Relaxed structures from a DFT study of interstitial Ta in InAs (F-43m)

They can include metastable forms and reference structures, such as a clean host or a free molecule. Learned potentials proposed many of the starting structures, and made any amorphous part.

A periodic cell (As64In64Ta, charge +3), relaxed in r2SCAN+rVV10:
129
Lattice="-12.1647 0 12.1647 0 12.1647 12.1647 -12.1647 12.1647 0" pbc="T T T"
In -0.083 0.09 0.073
In -6.027 6.051 0.064
In -9.137 9.127 0.211
In -3.046 6.047 3.038
In -12.179 15.194 3.046
In -9.107 6.047 3.078
In -12.17 9.118 3.07
In -6.069 9.093 3.083
In -9.137 12.15 3.071
As -4.568 4.542 4.564
As -7.608 7.589 4.576
As -10.643 10.624 4.574
As -13.685 13.663 4.562
In -6.014 0.089 5.995
In -0.071 6.047 6.006
In -9.118 3.063 6.078
In -12.161 6.082 6.088
In -6.085 6.066 6.081
In -15.177 9.118 6.077
In -9.126 9.108 6.096
In -3.087 9.094 6.067
In -12.167 12.145 6.082
In -6.099 12.148 6.093
In -9.147 15.15 6.061
In -15.201 15.193 6.07
As -7.61 4.563 7.606
As -10.645 7.592 7.604
As -4.579 7.589 7.605
As -13.675 10.624 7.606
As -7.608 10.627 7.604
As -16.725 13.678 7.629
As -10.645 13.653 7.604
As -13.681 16.719 7.61
In -9.131 0.15 9.118
In -12.169 3.063 9.13
In -6.085 3.06 9.112
In -15.172 6.047 9.141
In -3.079 6.05 9.103
In -9.126 6.086 9.122
In -18.035 9.126 9.112
In -12.154 9.108 9.123
In -6.099 9.108 9.121
In -0.206 9.128 9.126
In -9.127 12.134 9.122
In -15.179 12.151 9.111
In -3.076 12.152 9.132
In -12.187 15.151 9.101
In -6.064 15.151 9.144
In -9.127 17.96 9.121
As -10.643 4.564 10.639
As -13.674 7.589 10.64
As -7.607 7.592 10.641
As -10.646 10.627 10.641
As -4.577 10.624 10.639
As -7.608 13.653 10.641
As -16.685 10.657 10.688
As -19.746 13.699 10.666
As -13.694 13.667 10.651
As -10.688 16.643 10.686
As -16.734 16.713 10.652
As -13.728 19.715 10.663
In -9.127 9.108 12.148
In -12.157 12.148 12.15
In -9.135 3.062 12.163
In -12.168 6.067 12.163
In -6.092 6.08 12.154
In -15.166 9.093 12.18
In -3.074 9.116 12.165
In -6.085 12.146 12.162
In -18.238 12.168 12.175
In -9.105 15.15 12.184
In -15.208 15.196 12.162
In -3.055 15.196 12.172
In -12.174 18.227 12.169
As -13.685 4.543 13.68
As -16.711 7.613 13.702
As -10.644 7.589 13.668
As -13.681 10.65 13.679
As -7.609 10.624 13.67
As -19.726 10.657 13.728
As -22.781 13.681 13.69
As -16.723 13.681 13.69
As -10.659 13.666 13.687
As -4.565 13.663 13.681
As -19.759 16.714 13.678
As -13.692 16.714 13.686
As -7.616 16.717 13.68
As -16.729 19.746 13.682
As -10.669 19.712 13.729
As -13.684 22.77 13.679
In -9.144 6.05 15.167
In -12.182 9.094 15.161
In -6.081 9.117 15.171
In -15.21 12.15 15.204
In -9.116 12.152 15.17
In -18.251 15.195 15.205
In -12.168 15.195 15.202
In -6.074 15.195 15.194
In -15.209 18.235 15.204
In -15.207 24.322 15.203
As -13.709 7.616 16.704
As -16.736 10.65 16.732
As -10.69 10.66 16.682
As -19.761 13.667 16.72
As -13.698 13.682 16.716
As -7.638 13.685 16.713
As -22.8 16.717 16.728
As -16.727 16.714 16.722
As -10.66 16.714 16.731
As -19.748 19.717 16.683
As -13.688 19.748 16.723
As -16.733 22.77 16.727
In -9.119 9.129 18.04
In -12.183 12.169 18.23
In -15.212 15.196 18.246
In -18.245 18.227 18.239
As -13.73 10.659 19.723
As -10.675 13.702 19.737
As -19.728 16.643 19.724
As -16.683 19.712 19.742
As -16.726 13.666 19.756
As -13.682 16.714 19.754
As -19.79 22.708 19.806
As -22.718 19.766 19.859
Ta -21.289 21.252 21.287
As -19.861 19.779 22.712
As -13.697 13.684 22.776
As -16.737 16.721 22.799
As -22.774 22.708 22.784

A periodic cell (As64In64Ta, charge +2, atomic moments summing to 0.6 μB), relaxed in r2SCAN+rVV10:
129
Lattice="-12.1647 0 12.1647 0 12.1647 12.1647 -12.1647 12.1647 0" pbc="T T T"
In -6.049 6.095 0.046
In -9.188 9.169 0.142
In -3.043 0.025 3.045
In -6.078 3.067 3.023
In -3.041 6.078 3.042
In -0.004 3.07 3.064
In -9.117 6.068 3.066
In -12.17 9.14 3.051
In -6.075 9.109 3.068
In -9.129 12.154 3.056
As -4.561 4.565 4.564
As -7.607 7.599 4.57
As -10.645 10.642 4.567
As -13.681 13.696 4.568
In -6.027 0.142 6.026
In -9.125 3.074 6.082
In -3.02 3.07 6.08
In -12.169 6.101 6.077
In -6.081 6.082 6.083
In -15.188 9.141 6.069
In -9.124 9.123 6.089
In -3.068 9.112 6.077
In -12.168 12.166 6.078
In -6.085 12.156 6.086
In -9.136 15.154 6.053
As -7.605 4.572 7.608
As -10.645 7.604 7.601
As -4.569 7.601 7.609
As -13.679 10.642 7.601
As -7.602 10.641 7.602
As -16.701 13.718 7.637
As -10.643 13.67 7.604
As -13.662 16.748 7.623
In -9.129 0.12 9.134
In -12.164 3.072 9.124
In -6.08 3.073 9.128
In -15.178 6.066 9.131
In -9.122 6.097 9.125
In -3.067 6.069 9.119
In -12.157 9.123 9.122
In -6.088 9.125 9.126
In -18.082 9.158 9.062
In -15.187 12.158 9.117
In -9.123 12.15 9.123
In -3.057 12.16 9.133
In -12.19 15.159 9.111
In -6.054 15.16 9.136
In -9.119 17.948 9.118
In -0.153 9.17 9.189
As -10.639 4.572 10.643
As -13.676 7.599 10.639
As -7.6 7.606 10.648
As -10.644 10.641 10.645
As -4.566 10.644 10.647
As -7.602 13.671 10.643
As -16.703 10.654 10.667
As -19.746 13.705 10.666
As -13.696 13.671 10.655
As -10.69 16.65 10.691
As -16.729 16.732 10.664
As -13.719 19.737 10.673
In -12.23 0.148 12.234
In -15.229 3.073 12.168
In -9.119 3.075 12.169
In -12.164 6.082 12.167
In -6.076 6.105 12.172
In -15.176 9.11 12.173
In -9.121 9.126 12.16
In -3.054 9.144 12.176
In -18.243 12.165 12.17
In -12.161 12.157 12.161
In -6.078 12.169 12.17
In -15.209 15.2 12.167
In -9.111 15.158 12.191
In -12.174 18.236 12.175
As -13.684 4.565 13.686
As -16.71 7.627 13.7
As -10.638 7.601 13.678
As -19.746 10.649 13.703
As -13.679 10.648 13.683
As -7.6 10.644 13.682
As -22.774 13.72 13.714
As -16.722 13.677 13.688
As -10.655 13.67 13.697
As -4.564 13.697 13.683
As -19.748 16.733 13.686
As -13.69 16.719 13.69
As -7.622 16.741 13.668
As -10.666 19.737 13.713
As -16.716 19.781 13.698
As -13.673 22.822 13.677
In -9.13 6.069 15.182
In -12.17 9.11 15.181
In -6.072 9.144 15.196
In -15.205 12.153 15.207
In -9.116 12.159 15.191
In -18.243 15.199 15.201
In -12.166 15.201 15.209
In -15.204 18.248 15.205
As -13.701 7.628 16.713
As -16.73 10.648 16.731
As -10.667 10.655 16.709
As -19.755 13.668 16.712
As -13.687 13.679 16.723
As -7.635 13.719 16.703
As -22.789 16.746 16.749
As -16.717 16.717 16.719
As -10.661 16.731 16.729
As -19.74 19.737 16.696
As -13.69 19.777 16.715
As -16.74 22.823 16.744
In -9.054 9.173 18.097
In -12.203 6.097 18.206
In -12.168 12.17 18.244
In -15.2 15.2 18.245
In -18.233 18.234 18.233
As -13.705 10.656 19.745
As -10.661 13.705 19.75
As -19.717 16.644 19.713
As -16.686 19.733 19.735
As -16.713 13.67 19.757
As -13.68 16.729 19.752
As -19.755 22.803 19.773
As -22.718 19.754 19.862
Ta -21.285 21.218 21.298
As -19.847 19.746 22.699
As -13.711 13.721 22.779
As -16.751 16.75 22.792
As -22.824 22.813 22.825

A periodic cell (As64In64Ta, charge +3), relaxed in r2SCAN+rVV10:
129
Lattice="-12.1647 0 12.1647 0 12.1647 12.1647 -12.1647 12.1647 0" pbc="T T T"
In -0.094 0.083 0.088
In -6.012 5.997 0.077
In -9.139 9.119 0.211
In -3.044 6.05 3.04
In -12.179 15.191 3.044
In -9.113 6.053 3.079
In -12.175 9.117 3.075
In -6.075 9.097 3.08
In -9.137 12.153 3.077
As -4.566 4.545 4.562
As -7.608 7.589 4.574
As -10.645 10.623 4.574
As -13.686 13.664 4.561
In -6.011 0.075 6.006
In -0.085 5.997 6.005
In -9.116 3.065 6.071
In -12.163 6.079 6.086
In -6.083 6.066 6.079
In -15.173 9.12 6.069
In -9.126 9.107 6.096
In -3.084 9.098 6.071
In -12.168 12.147 6.08
In -6.095 12.148 6.09
In -15.205 15.188 6.068
In -9.141 15.152 6.069
As -7.608 4.56 7.603
As -10.646 7.588 7.603
As -4.578 7.589 7.603
As -13.675 10.623 7.603
As -7.606 10.629 7.601
As -16.72 13.677 7.629
As -10.644 13.654 7.603
As -13.693 16.704 7.625
In -9.13 0.189 9.124
In -12.172 3.063 9.131
In -6.076 3.064 9.11
In -15.17 6.053 9.136
In -9.126 6.081 9.121
In -3.083 6.053 9.108
In -18.026 9.116 9.114
In -12.152 9.107 9.122
In -6.1 9.108 9.121
In -0.214 9.116 9.132
In -9.127 12.132 9.122
In -15.17 12.156 9.11
In -3.081 12.153 9.132
In -12.178 15.15 9.108
In -6.074 15.152 9.136
In -9.13 18.006 9.121
As -10.645 4.561 10.64
As -13.674 7.589 10.64
As -7.607 7.59 10.641
As -10.648 10.629 10.643
As -4.578 10.624 10.64
As -7.609 13.654 10.64
As -16.683 10.664 10.68
As -19.735 13.71 10.672
As -13.689 13.669 10.653
As -16.732 16.713 10.656
As -10.685 16.662 10.681
As -13.731 19.713 10.674
In -9.127 9.108 12.148
In -9.136 3.062 12.168
In -12.169 6.066 12.165
In -6.091 6.078 12.156
In -15.168 9.097 12.174
In -3.079 9.118 12.171
In -12.16 12.148 12.154
In -6.085 12.148 12.163
In -18.236 12.166 12.177
In -15.209 15.191 12.162
In -9.113 15.15 12.175
In -3.049 15.191 12.176
In -12.182 18.218 12.177
As -13.686 4.545 13.682
As -16.721 7.614 13.691
As -10.644 7.59 13.669
As -13.686 10.645 13.68
As -7.608 10.624 13.67
As -19.734 10.66 13.726
As -22.782 13.678 13.692
As -16.723 13.677 13.69
As -10.659 13.669 13.683
As -4.565 13.663 13.682
As -19.757 16.712 13.679
As -13.695 16.703 13.689
As -7.629 16.705 13.688
As -16.728 19.74 13.683
As -10.679 19.713 13.727
As -13.692 22.767 13.688
In -9.139 6.053 15.165
In -12.177 9.098 15.163
In -6.073 9.12 15.168
In -15.21 12.148 15.204
In -9.115 12.156 15.165
In -18.251 15.191 15.203
In -12.167 15.191 15.204
In -6.071 15.189 15.201
In -15.209 18.229 15.204
In -15.21 24.32 15.206
As -13.696 7.616 16.716
As -16.733 10.645 16.728
As -10.684 10.665 16.679
As -19.76 13.669 16.723
As -13.697 13.678 16.716
As -7.634 13.678 16.716
As -22.79 16.71 16.724
As -16.723 16.703 16.718
As -10.663 16.713 16.728
As -19.734 19.712 16.676
As -13.69 19.741 16.722
As -16.731 22.772 16.726
In -9.12 9.113 18.021
In -12.184 12.167 18.23
In -15.209 15.191 18.247
In -18.236 18.217 18.23
As -13.729 10.66 19.729
As -10.678 13.71 19.73
As -19.733 16.663 19.729
As -16.682 19.712 19.73
As -16.729 13.669 19.756
As -13.685 16.712 19.752
As -22.743 19.811 19.819
As -19.826 22.721 19.819
Ta -21.295 21.27 21.29
As -19.826 19.81 22.739
As -13.697 13.679 22.777
As -16.728 16.709 22.786
As -22.761 22.742 22.756

A periodic cell (As64In64Ta, charge +2, atomic moments summing to 0.6 μB), relaxed in r2SCAN+rVV10:
129
Lattice="-12.1647 0 12.1647 0 12.1647 12.1647 -12.1647 12.1647 0" pbc="T T T"
In -3.058 3.059 0.007
In -6.026 6.054 0.064
In -9.199 9.153 0.172
In -3.041 0.013 3.045
In -6.075 3.056 3.03
In -3.04 6.074 3.042
In -0.006 3.059 3.059
In -9.116 6.067 3.079
In -12.176 9.143 3.059
In -6.08 9.116 3.077
In -9.127 12.157 3.062
As -4.561 4.565 4.563
As -7.607 7.603 4.577
As -10.644 10.641 4.571
As -13.682 13.69 4.565
In -6.031 0.13 6.037
In -0.059 6.056 6.029
In -9.123 3.072 6.083
In -3.026 3.058 6.078
In -12.166 6.105 6.081
In -6.081 6.081 6.083
In -15.185 9.145 6.065
In -9.125 9.125 6.094
In -3.074 9.117 6.083
In -12.166 12.166 6.08
In -6.088 12.163 6.09
In -9.133 15.164 6.066
As -7.604 4.573 7.607
As -10.643 7.606 7.604
As -4.575 7.603 7.609
As -13.675 10.64 7.601
As -7.602 10.643 7.603
As -16.7 13.716 7.638
As -10.641 13.669 7.605
As -13.674 16.737 7.628
In -9.123 0.125 9.128
In -12.162 3.072 9.124
In -6.08 3.072 9.126
In -15.169 6.068 9.132
In -9.122 6.096 9.124
In -3.076 6.068 9.118
In -12.152 9.126 9.122
In -6.092 9.126 9.127
In -18.065 9.15 9.054
In -9.123 12.148 9.124
In -15.18 12.162 9.117
In -3.062 12.159 9.13
In -12.177 15.165 9.114
In -6.067 15.165 9.134
In -9.123 18.014 9.12
In -0.171 9.15 9.198
As -10.639 4.574 10.642
As -13.67 7.603 10.639
As -7.602 7.606 10.644
As -10.644 10.643 10.645
As -4.57 10.642 10.646
As -7.604 13.669 10.642
As -16.699 10.657 10.664
As -19.745 13.705 10.665
As -13.69 13.678 10.654
As -16.733 16.731 10.665
As -10.681 16.67 10.682
As -13.733 19.726 10.684
In -12.227 0.14 12.228
In -9.12 3.072 12.166
In -12.164 6.081 12.166
In -6.079 6.106 12.169
In -15.17 9.117 12.166
In -9.12 9.126 12.155
In -3.059 9.145 12.18
In -18.242 12.165 12.169
In -12.158 12.163 12.159
In -6.079 12.166 12.169
In -15.209 15.201 12.165
In -9.113 15.165 12.178
In -12.179 18.229 12.18
As -13.684 4.564 13.685
As -16.715 7.636 13.696
As -10.638 7.604 13.672
As -7.601 10.642 13.678
As -19.746 10.651 13.707
As -13.679 10.655 13.681
As -22.774 13.718 13.712
As -16.723 13.678 13.686
As -10.653 13.678 13.691
As -4.563 13.689 13.685
As -19.747 16.73 13.68
As -13.693 16.711 13.694
As -7.626 16.735 13.677
As -10.681 19.725 13.733
As -16.717 19.774 13.694
As -13.673 22.82 13.675
In -9.13 6.069 15.172
In -12.165 9.117 15.173
In -6.065 9.146 15.189
In -15.205 12.159 15.206
In -9.117 12.163 15.183
In -18.244 15.199 15.2
In -12.164 15.201 15.211
In -15.204 18.245 15.205
As -13.694 7.636 16.717
As -16.73 10.656 16.732
As -10.664 10.658 16.701
As -19.757 13.676 16.717
As -13.685 13.679 16.725
As -7.635 13.714 16.705
As -22.787 16.74 16.74
As -16.715 16.71 16.716
As -10.663 16.729 16.735
As -19.726 19.726 16.679
As -13.691 19.772 16.718
As -16.74 22.823 16.743
In -9.055 9.151 18.066
In -12.168 12.167 18.245
In -15.199 15.2 18.247
In -18.229 18.227 18.23
As -13.706 10.653 19.75
As -10.662 13.704 19.749
As -19.727 16.667 19.726
As -16.676 19.725 19.725
As -16.718 13.677 19.759
As -13.677 16.729 19.75
As -22.736 19.807 19.825
As -19.775 22.783 19.773
Ta -21.294 21.247 21.299
As -19.822 19.803 22.738
As -13.711 13.719 22.775
As -16.74 16.741 22.788
As -22.815 22.802 22.816

A periodic cell (As64In64Ta, charge +4, atomic moments summing to 0.6 μB), relaxed in r2SCAN+rVV10:
129
Lattice="-12.1647 0 12.1647 0 12.1647 12.1647 -12.1647 12.1647 0" pbc="T T T"
In -3.053 3.048 0.013
In -0.128 0.135 0.121
In -5.996 6.008 0.086
In -9.14 9.14 0.233
In -3.042 0.009 3.039
In -6.067 3.047 3.029
In -0.016 3.046 3.048
In -3.043 6.056 3.038
In -9.112 6.069 3.086
In -12.17 9.132 3.085
In -6.074 9.111 3.089
In -9.135 12.166 3.086
As -4.568 4.561 4.566
As -7.608 7.604 4.578
As -10.642 10.637 4.579
As -13.683 13.678 4.562
In -5.962 0.133 5.955
In -0.096 6.002 5.985
In -3.033 3.046 6.066
In -9.113 3.085 6.076
In -12.158 6.092 6.089
In -6.084 6.082 6.083
In -15.162 9.132 6.075
In -9.124 9.121 6.101
In -3.092 9.112 6.072
In -12.166 12.162 6.081
In -6.097 12.16 6.093
In -9.14 15.16 6.073
As -7.608 4.578 7.605
As -10.644 7.602 7.603
As -4.58 7.604 7.605
As -13.668 10.637 7.605
As -7.605 10.641 7.602
As -16.713 13.697 7.636
As -10.642 13.664 7.604
As -13.688 16.724 7.631
In -9.126 0.224 9.12
In -12.17 3.085 9.132
In -6.079 3.084 9.11
In -15.161 6.069 9.134
In -9.124 6.101 9.122
In -3.087 6.07 9.109
In -18.011 9.139 9.106
In -12.147 9.121 9.122
In -6.103 9.121 9.121
In -0.234 9.138 9.132
In -9.125 12.143 9.122
In -15.161 12.166 9.111
In -3.089 12.166 9.131
In -12.173 15.16 9.107
In -6.075 15.16 9.136
In -9.126 18.008 9.12
As -10.641 4.578 10.638
As -13.669 7.604 10.638
As -7.605 7.603 10.641
As -10.644 10.641 10.641
As -4.581 10.637 10.638
As -7.607 13.663 10.639
As -16.68 10.682 10.687
As -19.731 13.729 10.68
As -13.687 13.685 10.654
As -16.73 16.724 10.657
As -10.686 16.674 10.683
As -13.735 19.727 10.678
In -9.125 9.122 12.143
In -12.155 12.16 12.149
In -9.136 3.085 12.167
In -12.165 6.082 12.162
In -6.091 6.091 12.153
In -15.159 9.111 12.172
In -3.086 9.132 12.167
In -18.23 12.187 12.182
In -6.084 12.161 12.162
In -15.206 15.207 12.163
In -9.11 15.16 12.171
In -12.18 18.234 12.177
As -13.681 4.561 13.678
As -16.716 7.636 13.695
As -10.641 7.604 13.665
As -7.607 10.637 13.665
As -19.725 10.681 13.731
As -13.684 10.665 13.679
As -22.774 13.697 13.698
As -16.718 13.697 13.693
As -10.66 13.685 13.682
As -4.565 13.677 13.68
As -19.752 16.724 13.68
As -13.693 16.722 13.688
As -7.634 16.724 13.684
As -10.682 19.725 13.733
As -16.726 19.751 13.682
As -13.691 22.773 13.689
In -9.137 6.07 15.157
In -12.175 9.112 15.154
In -6.077 9.132 15.157
In -15.207 12.165 15.204
In -9.116 12.167 15.155
In -18.248 15.207 15.206
In -12.167 15.208 15.201
In -15.207 18.245 15.204
As -13.699 7.638 16.711
As -16.731 10.665 16.728
As -10.689 10.683 16.676
As -19.756 13.685 16.724
As -13.698 13.699 16.713
As -7.641 13.699 16.706
As -22.779 16.725 16.722
As -16.722 16.721 16.718
As -10.662 16.724 16.727
As -19.731 19.726 16.673
As -13.686 19.752 16.724
As -16.722 22.773 16.718
In -9.112 9.139 18.008
In -12.187 12.188 18.224
In -15.21 15.208 18.244
In -18.234 18.234 18.23
As -13.733 10.682 19.722
As -10.684 13.729 19.726
As -19.727 16.674 19.725
As -13.683 16.724 19.749
As -16.677 19.724 19.727
As -16.728 13.685 19.752
As -22.746 19.825 19.825
As -19.824 22.746 19.824
Ta -21.292 21.284 21.285
As -19.831 19.828 22.743
As -13.704 13.699 22.77
As -16.727 16.725 22.777
As -22.752 22.748 22.751

A periodic cell (As27In27Ta, charge +3), relaxed in r2SCAN+rVV10:
55
Lattice="9.1235 0 -9.1235 0 9.1235 -9.1235 9.1235 9.1235 0" pbc="T T T"
As 10.613 10.576 -16.79
As 13.662 13.607 -16.84
As 16.694 16.659 -16.824
In 12.192 15.048 -15.221
As 13.66 10.589 -13.753
As 10.571 13.608 -13.751
As 10.638 7.553 -13.705
As 7.591 10.58 -13.691
As 16.728 13.684 -13.717
As 13.775 16.641 -13.638
Ta 14.445 14.357 -12.97
In 12.138 12.127 -12.264
In 9.318 9.266 -12.237
In 12.11 18.218 -12.127
In 6.843 6.733 -11.448
As 10.642 4.526 -10.697
As 13.671 7.565 -10.706
As 4.587 10.577 -10.689
As 16.69 10.573 -10.724
As 7.587 13.632 -10.693
As 13.689 13.691 -10.688
As 10.584 16.652 -10.718
As 10.761 10.709 -10.604
As 8.257 8.166 -10.02
In 15.252 12.079 -9.153
In 9.124 12.19 -9.16
In 12.224 9.073 -9.146
In 12.088 15.249 -9.129
In 9.331 5.958 -8.952
In 6.038 9.265 -8.962
As 7.582 4.529 -7.645
As 4.569 7.555 -7.641
As 13.694 10.616 -7.62
As 10.662 13.646 -7.618
As 10.789 7.594 -7.497
As 7.684 10.703 -7.526
In 9.069 2.949 -6.16
In 15.282 9.107 -6.18
In 6.026 12.126 -6.152
In 9.152 15.252 -6.194
In 6.072 6.041 -6.109
In 3.002 9.066 -6.149
In 9.141 9.067 -6.059
In 12.193 12.144 -6.094
As 4.572 4.525 -4.588
As 7.579 7.559 -4.614
As 10.673 10.608 -4.594
In 6.075 3.005 -3.078
In 3.053 6.039 -3.082
In 9.067 6.019 -3.11
In 6.05 9.068 -3.114
In 9.143 12.076 -3.035
In 2.998 2.945 -0.083
In 6.052 6.029 -0.091
In 9.102 9.089 -0.066

A periodic cell (As27In27Ta, charge +3), relaxed in r2SCAN+rVV10:
55
Lattice="9.1235 0 -9.1235 0 9.1235 -9.1235 9.1235 9.1235 0" pbc="T T T"
In 15.142 15.177 -18.181
In 18.146 18.135 -18.187
In 12.135 12.082 -18.146
As 13.631 13.631 -16.689
As 10.564 10.544 -16.639
As 16.661 16.654 -16.631
In 12.125 15.15 -15.192
In 18.163 15.124 -15.114
In 15.137 18.179 -15.145
In 10.744 10.683 -13.821
As 16.655 13.541 -13.658
As 10.584 13.608 -13.66
As 10.579 7.582 -13.573
As 13.593 10.552 -13.649
As 13.596 16.68 -13.639
As 7.585 10.648 -13.547
In 15.166 15.144 -12.238
In 12.083 5.962 -12.068
In 15.123 9.012 -12.093
Ta 9.104 9.199 -12.124
In 18.177 12.066 -12.12
In 9.042 15.138 -12.098
In 12.331 12.342 -11.971
As 7.717 7.534 -10.837
As 10.586 4.407 -10.585
As 13.595 7.52 -10.589
As 16.667 10.538 -10.612
As 4.477 10.576 -10.611
As 10.529 10.624 -10.635
As 7.522 13.653 -10.578
As 10.568 16.68 -10.618
As 13.779 13.774 -10.469
In 6.202 9.145 -9.267
In 9.169 6.054 -9.141
In 15.171 12.016 -9.096
In 12.066 15.207 -9.085
In 12.134 9.043 -9.042
In 9.02 12.211 -8.991
As 4.739 7.488 -7.788
As 7.415 4.676 -7.735
As 7.572 10.574 -7.559
As 10.576 7.556 -7.546
As 13.629 10.616 -7.537
As 10.628 13.682 -7.529
In 8.85 3.208 -6.248
In 3.18 8.755 -6.234
In 5.994 12.081 -6.092
In 6.037 6.078 -5.996
In 9.079 9.078 -6.021
In 12.101 12.122 -6.023
As 4.49 4.546 -4.548
As 7.566 7.56 -4.506
As 10.59 10.598 -4.526
In 12.081 9.079 -3.005
In 5.931 3.068 -2.934

A periodic cell (As27In27Ta, charge +2, atomic moments summing to 0.6 μB), relaxed in r2SCAN+rVV10:
55
Lattice="9.1235 0 -9.1235 0 9.1235 -9.1235 9.1235 9.1235 0" pbc="T T T"
As 10.601 10.628 -16.802
As 13.626 13.663 -16.816
As 16.651 16.69 -16.826
In 9.276 12.082 -15.084
As 10.583 7.562 -13.774
As 7.561 10.635 -13.75
As 13.624 10.62 -13.779
As 16.652 13.663 -13.798
As 13.66 16.719 -13.723
As 10.716 13.724 -13.644
In 9.08 9.092 -12.257
In 15.228 15.218 -12.254
In 12.161 12.143 -12.201
As 13.598 7.529 -10.757
As 10.563 4.497 -10.732
As 7.571 7.601 -10.695
As 4.524 10.639 -10.709
As 10.584 10.629 -10.729
As 16.679 10.632 -10.687
As 7.541 13.665 -10.728
As 10.639 16.713 -10.702
As 13.738 13.663 -10.632
Ta 14.377 11.306 -9.979
In 9.261 6.224 -9.259
In 6.038 9.126 -9.194
In 12.112 9.092 -9.247
In 9.046 12.14 -9.216
In 12.104 15.203 -9.138
In 6.803 3.619 -8.453
As 4.538 7.591 -7.67
As 7.55 10.628 -7.68
As 13.675 10.632 -7.676
As 10.558 13.661 -7.704
As 10.701 7.669 -7.62
As 8.18 5.138 -7.06
In 2.974 9.084 -6.162
In 9.075 9.148 -6.159
In 6.014 12.142 -6.182
In 12.043 12.16 -6.18
In 9.058 15.199 -6.175
In 12.184 6.072 -6.141
In 15.202 9.073 -6.129
In 5.98 6.217 -5.981
As 4.504 4.498 -4.671
As 10.611 10.613 -4.625
As 7.614 7.664 -4.535
In 2.952 6.002 -3.159
In 9.052 12.158 -3.193
In 6.032 3.029 -3.113
In 9.094 6.067 -3.052
In 5.982 9.086 -3.126
In 12.145 9.121 -3.092
In 2.994 3.027 -0.077
In 6.014 6.052 -0.093
In 9.097 9.064 -0.04

A periodic cell (As27In27Ta, charge +4, net moment 1 μB), relaxed in HSE06:
55
Lattice="9.1235 0 -9.1235 0 9.1235 -9.1235 9.1235 9.1235 0" pbc="T T T"
As 13.726 13.634 -16.773
As 10.712 10.636 -16.729
As 16.743 16.659 -16.744
As 10.665 7.57 -13.69
As 13.735 10.583 -13.738
As 16.77 13.638 -13.724
As 13.658 16.625 -13.668
As 7.632 10.637 -13.647
As 10.742 13.704 -13.619
In 6.311 6.087 -12.177
In 9.156 9.075 -12.193
In 12.182 11.902 -12.176
Ta 12.182 15.181 -12.181
As 10.667 4.551 -10.668
As 13.692 7.57 -10.667
As 16.73 10.634 -10.71
As 13.62 13.692 -10.743
As 10.691 16.624 -10.707
As 7.645 7.626 -10.608
As 4.611 10.646 -10.623
As 10.621 10.584 -10.622
As 7.592 13.632 -10.635
In 9.161 6.046 -9.162
In 12.196 9.076 -9.157
In 6.119 9.139 -9.112
In 9.143 12.154 -9.136
In 9.038 0.113 -9.028
In 6.183 2.966 -9.048
In 3.062 6.089 -8.927
As 7.62 4.597 -7.613
As 4.625 7.627 -7.585
As 10.61 7.623 -7.649
As 13.648 10.632 -7.627
As 7.622 10.662 -7.611
As 10.639 13.639 -7.592
In 12.186 6.087 -6.319
In 6.21 0.112 -6.202
In 9.068 2.972 -6.172
In 3.067 3.045 -6.069
In 6.071 6.045 -6.071
In 0.04 6.073 -6.075
In 3.037 9.075 -6.076
In 9.123 9.132 -6.11
In 6.096 12.156 -6.092
As 4.566 4.549 -4.565
As 7.587 7.622 -4.624
As 10.629 10.646 -4.606
In 3.061 0.171 -3.054
In 6.07 3.043 -3.066
In 3.056 6.064 -3.054
In 8.924 6.083 -3.055
In 0.042 3.046 -3.043
In 6.078 9.076 -3.039
In 3.044 3.045 -0.043
In 6.078 6.073 -0.041

A periodic cell (As27In27Ta, charge +3), relaxed in HSE06:
55
Lattice="9.1235 0 -9.1235 0 9.1235 -9.1235 9.1235 9.1235 0" pbc="T T T"
As 13.727 13.638 -16.776
As 10.696 10.654 -16.727
As 16.746 16.699 -16.741
As 10.661 7.578 -13.693
As 13.737 10.572 -13.739
As 7.636 10.653 -13.666
As 16.772 13.642 -13.723
As 13.675 16.61 -13.694
As 10.768 13.69 -13.591
In 6.282 6.079 -12.184
In 9.137 9.084 -12.199
In 12.18 11.884 -12.175
Ta 12.18 15.176 -12.183
As 13.597 13.671 -10.772
As 10.668 4.555 -10.668
As 13.699 7.58 -10.66
As 16.731 10.651 -10.686
As 10.662 16.611 -10.691
As 7.635 7.614 -10.619
As 4.599 10.636 -10.639
As 10.619 10.571 -10.617
As 7.588 13.634 -10.635
In 9.152 6.048 -9.155
In 9.078 0.106 -9.06
In 6.154 3.017 -9.074
In 6.111 9.133 -9.12
In 12.206 9.085 -9.134
In 9.142 12.155 -9.135
In 3.053 6.081 -8.96
As 7.623 4.586 -7.612
As 4.613 7.614 -7.596
As 10.619 7.613 -7.64
As 13.669 10.648 -7.625
As 7.619 10.652 -7.611
As 10.64 13.643 -7.59
In 12.19 6.076 -6.296
In 6.178 0.106 -6.164
In 3.069 3.038 -6.071
In 9.099 3.02 -6.143
In 6.08 6.047 -6.083
In 0.028 6.086 -6.087
In 3.029 9.083 -6.096
In 9.128 9.127 -6.103
In 6.095 12.158 -6.09
As 4.567 4.554 -4.566
As 7.593 7.612 -4.614
As 10.638 10.639 -4.595
In 3.057 0.12 -3.055
In 6.074 3.034 -3.07
In 3.059 6.075 -3.053
In 8.944 6.074 -3.051
In 0.039 3.039 -3.04
In 6.099 9.089 -3.029
In 3.045 3.037 -0.042
In 6.095 6.088 -0.024
